Relaxed structures from a DFT study of interstitial Mg in MoSi2 (P6222)

They can include metastable forms and reference structures, such as a clean host or a free molecule. Learned potentials proposed many of the starting structures, and made any amorphous part.

A periodic cell (MgMo54Si108, charge +1, atomic moments summing to 0.8 μB), relaxed in r2SCAN:
163
Lattice="0 0 13.1544 13.7519 0 0 6.876 11.9095 0" pbc="T T T"
Si 4.473 1.241 0.019
Si 9.166 1.318 0.001
Mo 9.261 3.952 0.009
Si 9.212 6.674 0.019
Si 7.014 3.747 1.16
Si 3.439 0.626 2.217
Si 12.651 0.629 2.197
Si 8.036 0.669 2.191
Mo 5.679 1.94 2.214
Mo 10.391 1.941 2.223
Mo 1.147 1.975 2.187
Si 3.358 3.278 2.188
Si 12.623 3.304 2.191
Si 14.914 4.622 2.187
Si 10.474 4.707 2.156
Mo 12.631 5.962 2.188
Mo 17.168 5.963 2.186
Si 5.736 7.289 2.164
Si 10.306 7.31 2.211
Si 14.869 7.313 2.188
Si 8.059 8.604 2.199
Si 12.629 8.594 2.19
Si 17.22 8.595 2.186
Mo 10.319 9.924 2.194
Mo 14.896 9.93 2.184
Mo 19.48 9.929 2.21
Si 12.58 11.245 2.198
Si 17.175 11.25 2.195
Si 7.999 11.252 2.193
Mo 8.073 5.961 2.252
Si 5.45 4.678 2.378
Si 8.565 3.411 2.592
Si 1.13 0.645 4.389
Si 5.704 0.633 4.391
Si 10.312 0.617 4.4
Mo 3.422 1.977 4.39
Mo 8.045 1.955 4.435
Mo 12.628 1.985 4.394
Si 5.753 3.282 4.41
Si 10.405 3.327 4.445
Si 14.912 3.313 4.385
Si 3.392 4.612 4.403
Si 12.61 4.63 4.39
Mo 5.718 5.967 4.413
Mo 10.349 5.963 4.403
Mo 14.898 5.957 4.373
Si 8.063 7.315 4.393
Si 12.632 7.296 4.39
Si 17.197 7.307 4.384
Si 5.708 8.587 4.378
Si 10.307 8.598 4.396
Si 14.877 8.596 4.381
Mo 8.027 9.925 4.385
Mo 12.607 9.922 4.382
Mo 17.186 9.918 4.381
Si 10.331 11.25 4.393
Si 14.923 11.253 4.38
Si 19.51 11.257 4.389
Si 7.986 4.689 4.496
Si 4.58 1.294 6.577
Si 9.185 1.287 6.588
Si 13.76 1.294 6.577
Si 2.287 2.669 6.574
Si 6.879 2.67 6.592
Si 11.482 2.658 6.599
Mo 4.585 3.968 6.567
Mo 9.176 3.973 6.585
Mo 13.756 3.973 6.574
Si 6.861 5.287 6.608
Si 11.473 5.27 6.584
Si 16.032 5.274 6.574
Si 9.176 6.646 6.586
Si 13.753 6.642 6.573
Si 4.566 6.655 6.574
Mo 6.879 7.947 6.571
Mo 11.463 7.943 6.58
Mo 16.037 7.947 6.563
Si 9.168 9.243 6.582
Si 13.75 9.238 6.572
Si 18.337 9.247 6.567
Si 6.88 10.609 6.574
Si 11.459 10.602 6.574
Si 16.044 10.603 6.572
Mo 9.17 11.906 6.577
Mo 13.75 11.902 6.578
Mo 18.342 11.907 6.574
Si 5.745 4.63 8.723
Mo 17.159 5.963 8.737
Si 5.686 7.326 8.736
Si 12.585 11.242 8.747
Si 3.453 0.643 8.76
Si 8.045 0.631 8.752
Si 12.628 0.652 8.766
Mo 5.72 1.987 8.757
Mo 10.325 1.984 8.763
Mo 14.895 1.988 8.759
Si 3.407 3.323 8.753
Si 8.001 3.318 8.755
Si 12.595 3.319 8.767
Si 10.345 4.621 8.769
Si 14.914 4.625 8.758
Mo 8.033 5.956 8.755
Mo 12.613 5.953 8.765
Si 10.298 7.293 8.769
Si 14.877 7.289 8.758
Si 8.043 8.587 8.768
Si 12.627 8.585 8.764
Si 17.198 8.602 8.754
Mo 10.317 9.922 8.761
Mo 14.896 9.918 8.76
Mo 19.477 9.936 8.756
Si 8.001 11.262 8.761
Si 17.174 11.259 8.764
Mo 5.666 5.997 10.826
Si 1.12 0.647 10.946
Si 5.675 0.614 10.907
Mo 8.035 1.941 10.902
Mo 3.416 1.972 10.939
Si 14.909 3.317 10.945
Si 5.691 3.404 10.869
Si 3.398 4.633 10.937
Si 8.05 4.589 10.912
Si 12.593 4.618 10.948
Si 17.193 7.301 10.934
Si 5.695 8.616 10.938
Mo 8.026 9.936 10.937
Si 10.315 11.248 10.947
Si 14.927 11.237 10.943
Si 10.294 0.644 10.958
Mo 12.61 1.983 10.955
Si 10.347 3.314 10.959
Mo 10.326 5.966 10.954
Mo 14.893 5.957 10.955
Si 8.024 7.281 10.961
Si 12.623 7.29 10.951
Si 10.285 8.588 10.952
Si 14.876 8.587 10.952
Mo 12.599 9.916 10.953
Mo 17.182 9.93 10.955
Si 19.502 11.263 10.955
Si 6.573 2.321 12.775
Mg 6.915 5.564 12.936
Mo 11.46 0.005 13.15
Si 13.749 1.296 13.144
Si 2.273 2.667 13.129
Si 11.479 2.664 13.145
Mo 4.53 3.925 13.149
Mo 13.76 3.97 13.147
Si 11.488 5.272 13.116
Si 16.03 5.261 13.133
Si 13.759 6.64 13.142
Si 4.571 6.657 13.114
Si 13.754 9.221 13.144
Si 9.169 9.262 13.146
Si 18.332 9.262 13.145
Si 6.867 10.612 13.148
Si 11.455 10.584 13.146
Si 16.05 10.614 13.149
Mo 13.744 11.864 13.135
Mo 11.463 7.939 13.153
Mo 16.045 7.936 13.15
Mo 6.875 8.07 13.153
Mo 9.157 11.902 13.151

A periodic cell (MgMo24Si48), relaxed in r2SCAN:
73
Lattice="0 -7.9397 -6.5772 0 -7.9397 6.5772 -9.1679 0 -6.5772" pbc="T T T"
Si -8.052 -8.574 -10.982
Mo -8.016 -9.963 -8.843
Si -5.716 -8.589 -8.778
Si -8.013 -7.306 -8.819
Mo -5.717 -5.938 -8.796
Si -8.02 -4.632 -8.782
Mg -9.161 -6.379 -6.773
Si -6.874 -13.193 -6.594
Mo -9.166 -11.947 -6.621
Si -6.873 -10.578 -6.593
Si -4.574 -9.227 -6.601
Mo -6.754 -7.944 -6.58
Mo -2.277 -7.931 -6.604
Si -4.551 -6.64 -6.633
Si -6.855 -5.243 -6.583
Si -6.859 -2.65 -6.587
Si -8.981 -8.227 -5.416
Si -5.581 -7.155 -4.46
Si -5.727 -15.218 -4.398
Mo -8.017 -13.879 -4.416
Si -5.77 -12.544 -4.398
Si -3.393 -11.263 -4.406
Si -8.019 -11.221 -4.403
Mo -5.652 -9.959 -4.387
Mo -1.165 -9.896 -4.399
Si -3.429 -8.587 -4.406
Si -1.125 -7.272 -4.436
Mo -3.447 -5.935 -4.433
Si -5.751 -4.592 -4.382
Si -1.18 -4.582 -4.42
Si -7.995 -3.305 -4.404
Si -3.447 -3.318 -4.384
Mo -5.731 -1.973 -4.404
Mo -7.986 -5.927 -4.342
Si -7.434 -8.447 -3.984
Si -1.207 -11.286 -2.262
Si -1.184 -8.489 -2.287
Mo -1.197 -5.905 -2.331
Si -3.477 -15.233 -2.208
Mo -1.178 -13.888 -2.187
Si -3.442 -12.553 -2.214
Si -5.758 -11.272 -2.201
Mo -7.988 -9.931 -2.173
Mo -3.452 -9.928 -2.219
Si -5.645 -8.579 -2.155
Si -3.459 -7.256 -2.209
Mo -5.702 -5.936 -2.193
Si -7.972 -4.606 -2.216
Si -3.43 -4.608 -2.215
Si -5.752 -3.307 -2.19
Si -1.188 -3.296 -2.214
Mo -3.459 -1.981 -2.207
Si -8.083 -7.214 -2.097
Si -0.325 -9.57 -0.397
Si -2.318 -5.248 -0.053
Si -0.009 -14.574 0.015
Si -2.31 -13.205 -0.023
Mo -4.595 -11.899 -0.015
Si -2.395 -10.651 0
Si -4.592 -9.237 -0.004
Mo -2.368 -7.964 0.001
Mo -6.879 -7.927 -0.004
Si -4.589 -6.636 -0.019
Mo -4.577 -3.962 -0.003
Mo 0.001 -3.841 -0.007
Si -2.289 -2.644 -0.025
Si -0.008 -1.284 -0.011
Si -1.134 -4.621 2.138
Mo -1.209 -9.967 2.198
Si -3.511 -8.61 2.189
Mo -3.468 -5.942 2.165
Si -1.383 -7.188 2.298
Si -1.121 -8.602 4.363

A periodic cell (MgMo24Si48, charge +2), relaxed in HSE06:
73
Lattice="0 -7.9397 -6.5772 0 -7.9397 6.5772 -9.1679 0 -6.5772" pbc="T T T"
Si -8.056 -8.606 -10.918
Si -8.067 -7.304 -8.755
Mo -8.046 -9.933 -8.747
Si -5.733 -8.611 -8.743
Mo -5.742 -5.963 -8.743
Si -8.012 -4.647 -8.706
Si -6.869 -10.669 -6.606
Mo -6.885 -7.947 -6.585
Si -9.149 -6.627 -6.595
Si -6.894 -5.271 -6.55
Si -6.877 -2.687 -6.551
Si -6.895 -13.202 -6.492
Mo -4.611 -11.943 -6.525
Si -4.609 -9.246 -6.545
Si -4.612 -6.641 -6.525
Mo -4.601 -3.986 -6.547
Si -9.15 -1.332 -6.491
Mo -2.367 -7.91 -6.408
Si -7.87 -9.088 -4.744
Si -3.431 -11.268 -4.358
Mo -5.717 -9.961 -4.384
Mo -8.057 -5.92 -4.387
Si -5.766 -4.624 -4.362
Si -1.215 -4.647 -4.361
Si -8.018 -3.309 -4.38
Si -3.462 -3.349 -4.359
Mo -5.759 -2 -4.375
Si -5.709 -15.247 -4.333
Mo -8.05 -13.914 -4.337
Si -5.757 -12.576 -4.33
Si -8.048 -11.414 -4.317
Mo -1.165 -9.94 -4.333
Si -3.519 -8.589 -4.325
Si -5.786 -7.299 -4.348
Si -1.169 -7.302 -4.304
Mo -3.497 -5.946 -4.322
Si -9.003 -7.951 -3.309
Mo -1.129 -13.862 -2.164
Si -3.441 -12.56 -2.152
Si -5.767 -11.27 -2.151
Si -1.208 -11.26 -2.151
Mo -7.99 -9.97 -2.165
Mo -3.474 -9.943 -2.16
Si -5.759 -8.608 -2.161
Si -1.173 -8.593 -2.189
Si -3.511 -7.301 -2.16
Mo -1.171 -5.965 -2.163
Si -3.45 -4.632 -2.158
Si -8.02 -4.527 -2.188
Si -1.199 -3.379 -2.183
Si -5.75 -3.322 -2.185
Mo -3.565 -2.055 -2.164
Si -3.496 -15.236 -2.129
Mo -5.754 -5.953 -2.145
Si -7.907 -6.91 -1.772
Si -0.101 -9.271 -0.08
Si -2.344 -13.228 0.041
Mo -0.02 -11.933 0.03
Si -2.322 -10.645 0.033
Si -4.606 -9.247 0.034
Mo -2.328 -7.958 0.005
Si -4.599 -6.646 0.04
Si -2.325 -5.242 0.007
Mo -0.03 -3.973 0.027
Si -2.303 -2.652 0.033
Si -0.115 -14.586 0.132
Mo -6.86 -7.947 0.094
Si -1.354 -7.04 1.995
Mo -1.13 -9.972 2.165
Si -3.454 -8.625 2.25
Mo -3.463 -5.956 2.225
Si -1.168 -4.558 2.228
Mg -1.402 -8.796 4.652

A periodic cell (MgMo24Si48, charge +1, net moment 1 μB), relaxed in HSE06:
73
Lattice="0 -7.9397 -6.5772 0 -7.9397 6.5772 -9.1679 0 -6.5772" pbc="T T T"
Si -8.037 -8.576 -11.029
Mo -7.998 -9.953 -8.882
Si -7.999 -7.309 -8.875
Si -5.703 -8.586 -8.821
Mo -5.71 -5.936 -8.837
Si -8.009 -4.621 -8.828
Mg -9.121 -6.329 -6.854
Mo -9.162 -11.927 -6.655
Si -4.557 -6.635 -6.662
Si -9.165 -14.574 -6.604
Si -6.865 -13.19 -6.627
Si -6.867 -10.575 -6.626
Si -4.576 -9.232 -6.638
Mo -6.775 -7.948 -6.625
Mo -2.273 -7.931 -6.642
Si -6.835 -5.233 -6.616
Mo -9.165 -3.839 -6.62
Si -6.852 -2.646 -6.626
Si -9.166 -1.292 -6.617
Si -9.035 -8.142 -5.497
Mo -8.011 -13.876 -4.456
Si -1.125 -7.268 -4.482
Si -5.588 -7.186 -4.477
Mo -3.447 -5.935 -4.473
Si -1.176 -4.583 -4.459
Si -5.714 -15.212 -4.439
Si -5.762 -12.539 -4.435
Si -3.389 -11.259 -4.442
Si -8.016 -11.217 -4.442
Mo -5.668 -9.941 -4.418
Mo -1.156 -9.893 -4.43
Si -3.425 -8.589 -4.446
Mo -7.965 -5.942 -4.38
Si -5.736 -4.597 -4.417
Si -7.981 -3.307 -4.445
Si -3.438 -3.315 -4.419
Mo -5.718 -1.973 -4.447
Si -7.495 -8.497 -4.061
Mo -1.198 -5.909 -2.376
Si -1.199 -11.285 -2.307
Mo -3.445 -9.927 -2.253
Si -1.167 -8.492 -2.333
Si -3.451 -7.26 -2.256
Si -7.961 -4.607 -2.253
Si -1.187 -3.297 -2.255
Si -3.478 -15.231 -2.236
Mo -1.154 -13.878 -2.226
Si -3.436 -12.549 -2.248
Si -5.744 -11.267 -2.237
Mo -7.986 -9.93 -2.218
Si -5.643 -8.573 -2.199
Mo -5.69 -5.935 -2.224
Si -3.426 -4.606 -2.25
Si -5.737 -3.303 -2.228
Mo -3.454 -1.975 -2.243
Si -8.059 -7.221 -2.145
Si -0.281 -9.578 -0.439
Si -2.304 -13.206 -0.061
Mo -2.327 -7.976 -0.051
Si -4.575 -6.638 -0.056
Si -2.302 -5.242 -0.086
Si -2.284 -2.638 -0.059
Mo -4.586 -11.899 -0.049
Si -2.382 -10.652 -0.042
Si -4.585 -9.239 -0.049
Mo -6.865 -7.924 -0.045
Mo -4.572 -3.959 -0.039
Si -3.504 -8.617 2.144
Mo -3.44 -5.947 2.131
Si -1.122 -4.624 2.098
Mo -1.193 -9.94 2.156
Si -1.41 -7.216 2.322
Si -1.111 -8.613 4.354

A periodic cell (MgMo24Si48), relaxed in HSE06:
73
Lattice="0 -7.9397 -6.5772 0 -7.9397 6.5772 -9.1679 0 -6.5772" pbc="T T T"
Si -7.973 -8.405 -10.873
Mo -8.089 -9.816 -8.755
Si -5.696 -8.555 -8.766
Si -7.973 -4.608 -8.752
Si -8.049 -7.256 -8.703
Mo -5.72 -5.95 -8.746
Si -6.769 -2.664 -6.672
Si -4.594 -9.272 -6.569
Mo -6.861 -7.941 -6.557
Si -4.569 -6.665 -6.574
Si -9.16 -6.646 -6.563
Si -9.161 -14.593 -6.506
Si -6.761 -13.219 -6.484
Si -6.901 -10.588 -6.533
Mo -2.284 -7.914 -6.545
Si -6.89 -5.272 -6.549
Mo -4.523 -11.929 -6.434
Si -8.184 -2.712 -4.806
Si -5.523 -4.776 -4.48
Si -5.658 -15.211 -4.371
Si -7.989 -11.259 -4.363
Mo -5.728 -9.922 -4.353
Mo -1.205 -9.879 -4.4
Si -8.042 -8.611 -4.39
Si -3.468 -8.593 -4.372
Si -5.71 -7.346 -4.374
Mo -8.038 -6.038 -4.412
Mo -3.417 -5.967 -4.363
Mo -5.707 -1.935 -4.438
Mo -7.994 -13.873 -4.347
Si -5.722 -12.555 -4.327
Si -3.369 -11.269 -4.342
Si -1.137 -7.279 -4.342
Si -1.176 -4.614 -4.348
Si -3.423 -3.287 -4.347
Si -7.24 -3.942 -3.38
Si -3.452 -15.226 -2.167
Si -3.377 -12.56 -2.168
Si -5.716 -11.274 -2.21
Si -1.123 -11.244 -2.169
Mo -8.008 -9.926 -2.18
Mo -3.423 -9.925 -2.169
Si -5.683 -8.597 -2.163
Si -1.125 -8.576 -2.164
Si -8.023 -7.391 -2.195
Si -3.444 -7.303 -2.165
Mo -5.706 -6.048 -2.186
Mo -1.151 -5.947 -2.175
Si -1.161 -3.305 -2.181
Mo -3.34 -1.933 -2.174
Mo -1.15 -13.906 -2.144
Si -3.398 -4.636 -2.137
Mg -5.541 -3.201 -2.009
Si -8.115 -5.032 -1.792
Si -2.295 -13.216 0.03
Mo -4.567 -11.926 -0.009
Si -2.275 -10.624 0.016
Si -4.556 -9.213 0.012
Si -0.01 -9.242 0.004
Mo -6.865 -7.921 0.031
Mo -2.28 -7.932 0.018
Si -4.534 -6.627 0.024
Si -2.273 -5.269 0.044
Mo -0.01 -3.952 -0.033
Si -2.285 -2.664 0.015
Si -0.028 -1.23 -0.049
Mo -0.038 -11.929 0.089
Mo -1.133 -9.926 2.195
Si -3.423 -8.571 2.205
Si -1.121 -7.289 2.203
Mo -3.39 -5.964 2.24
Si -1.089 -4.614 2.225
Si -1.147 -8.591 4.374

A periodic cell (MgMo24Si48, charge +2), relaxed in DD-RSH-CAM:
73
Lattice="0 -7.9397 -6.5772 0 -7.9397 6.5772 -9.1679 0 -6.5772" pbc="T T T"
Si -8.055 -8.607 -10.918
Si -8.066 -7.303 -8.755
Mo -8.046 -9.932 -8.748
Si -5.734 -8.612 -8.743
Mo -5.742 -5.963 -8.743
Si -8.013 -4.649 -8.705
Si -6.868 -10.668 -6.605
Mo -6.884 -7.946 -6.585
Si -9.148 -6.626 -6.594
Si -6.877 -2.686 -6.553
Si -6.895 -13.204 -6.493
Mo -4.61 -11.942 -6.525
Si -4.609 -9.247 -6.546
Si -4.612 -6.64 -6.525
Si -6.895 -5.272 -6.549
Mo -4.601 -3.986 -6.546
Si -9.15 -1.332 -6.493
Mo -2.367 -7.909 -6.405
Si -7.868 -9.09 -4.745
Si -3.431 -11.267 -4.358
Mo -5.711 -9.964 -4.383
Mo -8.057 -5.919 -4.386
Si -5.765 -4.625 -4.361
Si -1.214 -4.646 -4.362
Si -8.019 -3.308 -4.38
Si -3.462 -3.347 -4.358
Mo -5.759 -2 -4.375
Si -5.711 -15.246 -4.333
Mo -8.051 -13.915 -4.338
Si -5.757 -12.577 -4.33
Si -8.049 -11.415 -4.316
Mo -1.165 -9.939 -4.335
Si -3.518 -8.59 -4.324
Si -5.788 -7.299 -4.347
Si -1.17 -7.301 -4.303
Mo -3.496 -5.947 -4.325
Si -9 -7.952 -3.309
Mo -1.133 -13.864 -2.164
Si -3.442 -12.561 -2.152
Si -5.766 -11.27 -2.151
Si -1.207 -11.26 -2.15
Mo -7.991 -9.971 -2.168
Mo -3.474 -9.943 -2.16
Si -5.761 -8.609 -2.161
Si -1.174 -8.594 -2.189
Si -3.509 -7.301 -2.16
Mo -1.172 -5.966 -2.163
Si -3.45 -4.633 -2.158
Si -8.02 -4.527 -2.189
Si -1.197 -3.378 -2.184
Si -5.751 -3.322 -2.185
Mo -3.567 -2.055 -2.165
Si -3.495 -15.235 -2.129
Mo -5.747 -5.951 -2.147
Si -7.905 -6.909 -1.771
Si -0.102 -9.272 -0.081
Si -2.344 -13.228 0.039
Mo -0.019 -11.933 0.031
Si -2.322 -10.643 0.033
Si -4.607 -9.249 0.034
Mo -2.329 -7.959 0.004
Si -4.598 -6.645 0.04
Si -2.326 -5.244 0.008
Mo -0.03 -3.974 0.029
Si -2.302 -2.65 0.031
Si -0.115 -14.586 0.132
Mo -6.859 -7.949 0.097
Si -1.356 -7.039 1.996
Mo -1.133 -9.97 2.166
Mo -3.469 -5.953 2.225
Si -1.167 -4.558 2.23
Si -3.453 -8.625 2.25
Mg -1.402 -8.796 4.652

A periodic cell (MgMo24Si48, charge +1, net moment 1 μB), relaxed in DD-RSH-CAM:
73
Lattice="0 -7.9397 -6.5772 0 -7.9397 6.5772 -9.1679 0 -6.5772" pbc="T T T"
Si -8.035 -8.577 -11.029
Mo -7.996 -9.954 -8.885
Si -7.998 -7.309 -8.873
Si -5.705 -8.587 -8.82
Mo -5.711 -5.937 -8.837
Si -8.011 -4.622 -8.827
Mg -9.121 -6.328 -6.855
Mo -9.16 -11.932 -6.652
Si -4.557 -6.633 -6.663
Si -9.164 -14.572 -6.604
Si -6.865 -13.192 -6.628
Si -6.867 -10.574 -6.627
Si -4.576 -9.233 -6.638
Mo -6.777 -7.949 -6.62
Mo -2.273 -7.93 -6.641
Si -6.836 -5.235 -6.615
Mo -9.165 -3.837 -6.618
Si -6.85 -2.645 -6.625
Si -9.166 -1.292 -6.618
Si -9.035 -8.141 -5.497
Mo -8.011 -13.877 -4.456
Si -1.126 -7.266 -4.482
Si -5.587 -7.185 -4.478
Mo -3.446 -5.935 -4.473
Si -1.174 -4.582 -4.46
Si -5.716 -15.211 -4.438
Si -5.761 -12.54 -4.434
Si -3.388 -11.259 -4.442
Si -8.017 -11.215 -4.441
Mo -5.665 -9.944 -4.421
Mo -1.155 -9.893 -4.433
Si -3.423 -8.589 -4.446
Mo -7.968 -5.943 -4.382
Si -5.736 -4.597 -4.417
Si -7.984 -3.307 -4.446
Si -3.439 -3.314 -4.418
Mo -5.719 -1.973 -4.446
Si -7.493 -8.497 -4.057
Mo -1.199 -5.906 -2.379
Si -1.197 -11.284 -2.307
Mo -3.444 -9.926 -2.254
Si -1.168 -8.491 -2.335
Si -3.45 -7.259 -2.255
Si -7.963 -4.608 -2.254
Si -1.185 -3.296 -2.255
Si -3.477 -15.23 -2.237
Mo -1.155 -13.876 -2.225
Si -3.437 -12.549 -2.248
Si -5.744 -11.266 -2.237
Mo -7.987 -9.932 -2.215
Si -5.643 -8.575 -2.199
Mo -5.69 -5.936 -2.225
Si -3.427 -4.607 -2.25
Si -5.736 -3.303 -2.228
Mo -3.454 -1.975 -2.244
Si -8.059 -7.219 -2.144
Si -0.282 -9.582 -0.442
Si -2.305 -13.208 -0.061
Si -4.574 -6.637 -0.057
Si -2.303 -5.243 -0.087
Si -2.284 -2.637 -0.06
Mo -4.586 -11.899 -0.048
Si -2.382 -10.652 -0.041
Si -4.584 -9.239 -0.05
Mo -2.325 -7.974 -0.05
Mo -6.865 -7.925 -0.043
Mo -4.572 -3.959 -0.037
Si -3.503 -8.617 2.143
Mo -3.445 -5.944 2.129
Si -1.121 -4.626 2.098
Mo -1.192 -9.939 2.153
Si -1.413 -7.215 2.323
Si -1.111 -8.614 4.354

A periodic cell (MgMo24Si48), relaxed in DD-RSH-CAM:
73
Lattice="0 -7.9397 -6.5772 0 -7.9397 6.5772 -9.1679 0 -6.5772" pbc="T T T"
Si -7.972 -8.402 -10.871
Mo -8.089 -9.818 -8.76
Si -5.698 -8.557 -8.768
Si -7.974 -4.61 -8.752
Si -8.048 -7.255 -8.702
Mo -5.72 -5.948 -8.746
Si -6.765 -2.663 -6.675
Si -4.595 -9.274 -6.57
Mo -6.862 -7.942 -6.555
Si -4.569 -6.665 -6.573
Si -9.16 -6.646 -6.562
Si -9.161 -14.592 -6.506
Si -6.758 -13.219 -6.48
Si -6.901 -10.588 -6.535
Mo -2.283 -7.915 -6.543
Si -6.891 -5.273 -6.55
Mo -4.519 -11.929 -6.431
Si -8.184 -2.709 -4.81
Si -5.52 -4.778 -4.483
Si -5.658 -15.21 -4.371
Si -7.991 -11.258 -4.363
Mo -5.729 -9.921 -4.355
Mo -1.208 -9.877 -4.398
Si -8.042 -8.612 -4.39
Si -3.469 -8.593 -4.372
Si -5.713 -7.345 -4.373
Mo -8.039 -6.037 -4.412
Mo -3.415 -5.97 -4.364
Mo -5.706 -1.935 -4.44
Mo -7.993 -13.871 -4.349
Si -5.72 -12.555 -4.326
Si -3.37 -11.267 -4.341
Si -1.137 -7.279 -4.342
Si -1.176 -4.615 -4.346
Si -3.425 -3.287 -4.346
Si -7.237 -3.943 -3.379
Si -3.453 -15.225 -2.168
Si -3.379 -12.561 -2.168
Si -5.715 -11.273 -2.211
Si -1.121 -11.244 -2.167
Mo -8.008 -9.927 -2.181
Mo -3.423 -9.924 -2.17
Si -5.684 -8.597 -2.164
Si -1.126 -8.577 -2.164
Si -8.024 -7.393 -2.196
Si -3.444 -7.302 -2.165
Mo -5.706 -6.043 -2.187
Mo -1.151 -5.948 -2.175
Si -1.159 -3.305 -2.18
Mo -3.339 -1.933 -2.175
Mo -1.155 -13.907 -2.145
Si -3.398 -4.637 -2.135
Mg -5.539 -3.2 -2.008
Si -8.118 -5.035 -1.787
Si -0.028 -1.231 -0.05
Si -2.296 -13.217 0.03
Mo -4.566 -11.926 -0.008
Si -2.275 -10.623 0.016
Si -4.555 -9.214 0.012
Si -0.01 -9.245 0.002
Mo -6.864 -7.921 0.032
Mo -2.28 -7.932 0.02
Si -4.533 -6.625 0.022
Si -2.273 -5.27 0.044
Mo -0.009 -3.953 -0.031
Si -2.284 -2.663 0.015
Mo -0.041 -11.929 0.094
Mo -1.134 -9.926 2.194
Si -3.422 -8.573 2.206
Si -1.121 -7.288 2.204
Mo -3.39 -5.963 2.238
Si -1.087 -4.613 2.225
Si -1.147 -8.592 4.373

A periodic cell (MgMo24Si48), relaxed in HSE06:
73
Lattice="0 -7.9397 -6.5772 0 -7.9397 6.5772 -9.1679 0 -6.5772" pbc="T T T"
Si -8.052 -8.573 -10.983
Mo -8.012 -9.962 -8.848
Si -5.715 -8.587 -8.78
Si -8.016 -7.305 -8.817
Mo -5.716 -5.936 -8.796
Si -8.021 -4.629 -8.786
Si -6.875 -13.191 -6.593
Mo -4.577 -11.899 -6.579
Si -6.875 -10.571 -6.591
Si -4.575 -9.228 -6.603
Mo -6.75 -7.944 -6.588
Mo -2.278 -7.933 -6.604
Si -4.554 -6.64 -6.631
Si -6.857 -5.244 -6.586
Si -6.86 -2.65 -6.587
Si -8.973 -8.233 -5.413
Si -5.586 -7.158 -4.454
Si -5.728 -15.215 -4.4
Mo -8.018 -13.878 -4.416
Si -5.771 -12.542 -4.398
Si -3.396 -11.263 -4.405
Si -8.023 -11.213 -4.405
Mo -5.653 -9.957 -4.382
Mo -1.167 -9.894 -4.396
Si -3.43 -8.589 -4.406
Si -1.127 -7.271 -4.437
Mo -3.45 -5.938 -4.434
Si -5.749 -4.593 -4.383
Si -1.18 -4.585 -4.418
Si -7.993 -3.305 -4.405
Si -3.446 -3.318 -4.385
Mo -5.73 -1.973 -4.405
Mo -7.985 -5.931 -4.337
Si -7.439 -8.465 -3.984
Si -1.208 -11.288 -2.264
Si -1.187 -8.493 -2.286
Mo -1.199 -5.908 -2.332
Si -3.476 -15.231 -2.207
Mo -1.178 -13.889 -2.188
Si -3.444 -12.555 -2.214
Si -5.758 -11.271 -2.199
Mo -7.989 -9.932 -2.17
Mo -3.453 -9.929 -2.219
Si -3.459 -7.255 -2.211
Mo -5.7 -5.933 -2.192
Si -7.969 -4.603 -2.217
Si -3.433 -4.609 -2.215
Si -5.749 -3.304 -2.19
Si -1.189 -3.298 -2.214
Mo -3.458 -1.981 -2.209
Si -5.641 -8.576 -2.15
Si -8.083 -7.216 -2.101
Si -0.31 -9.566 -0.399
Mg 0.001 -6.385 -0.191
Si -0.01 -14.573 0.015
Si -2.309 -13.206 -0.023
Mo -4.594 -11.9 -0.015
Mo 0 -11.941 -0.048
Si -2.393 -10.646 -0.002
Si -4.592 -9.238 -0.001
Mo -2.376 -7.967 0.001
Mo -6.88 -7.925 -0.006
Si -4.59 -6.633 -0.018
Si -2.318 -5.25 -0.05
Mo 0.001 -3.843 -0.005
Si -2.29 -2.643 -0.024
Si -0.009 -1.287 -0.01
Si -1.133 -4.617 2.138
Mo -1.207 -9.971 2.202
Si -3.511 -8.609 2.19
Mo -3.467 -5.942 2.165
Si -1.379 -7.177 2.29
Si -1.118 -8.598 4.359
